Relaxed structures: Mn3GaN

In Mn3GaN, every Ga atom was replaced by Cu or Au. Each began in the structure of Mn3GaN, and the atoms and the lattice relaxed within its symmetry.

Mn3GaN (P4/mmm), spin-polarized, not the ground state, relaxed in PBEsol:
{"group": "P4/mmm", "cell": {"a": 3.741, "c": 3.732}, "sites": [["Ga", "1a", 0, 0, 0], ["Mn", "1c", 0.5, 0.5, 0], ["Mn", "2e", 0, 0.5, 0.5], ["N", "1d", 0.5, 0.5, 0.5]]}

Mn3CuN (P-4m2), held on the lattice of Mn3GaN, spin-polarized, relaxed in PBEsol:
{"group": "P-4m2", "cell": {"a": 3.741, "c": 3.732}, "sites": [["Cu", "1a", 0, 0, 0], ["Mn", "1b", 0.5, 0.5, 0], ["Mn", "2g", 0, 0.5, 0.4762], ["N", "1c", 0.5, 0.5, 0.5]]}

Mn3CuN (P-4m2), held on the lattice of Mn3GaN, spin-polarized, relaxed in r2SCAN:
{"group": "P-4m2", "cell": {"a": 3.971, "c": 3.967}, "sites": [["Cu", "1a", 0, 0, 0], ["Mn", "1b", 0.5, 0.5, 0], ["Mn", "2g", 0, 0.5, 0.4803], ["N", "1c", 0.5, 0.5, 0.5]]}

Mn3CuN (P-4m2), held on the lattice of Mn3GaN, spin-polarized, relaxed in HSE06:
{"group": "P-4m2", "cell": {"a": 4.083, "c": 4.17}, "sites": [["Cu", "1a", 0, 0, 0], ["Mn", "1b", 0.5, 0.5, 0], ["Mn", "2g", 0, 0.5, 0.4865], ["N", "1c", 0.5, 0.5, 0.5]]}
